Relaxed structures: W2SSe3

In W2SSe3, every W atom was replaced by V or Ta. Each began in the structure of W2SSe3, and the atoms and the lattice relaxed within its symmetry.

V2SSe3 (P3m1), held on the lattice of W2SSe3, spin-polarized, relaxed in PBE+D3(BJ) (VASP):
{"group": "P3m1", "cell": {"a": 3.255, "c": 12.762}, "sites": [["S", "1a", 0, 0, 0.3778], ["Se", "1a", 0, 0, 0.1378], ["Se", "1c", "2/3", "1/3", 0.6125], ["Se", "1c", "2/3", "1/3", 0.8655], ["V", "1b", "1/3", "2/3", 0.2679], ["V", "1b", "1/3", "2/3", 0.7385]]}
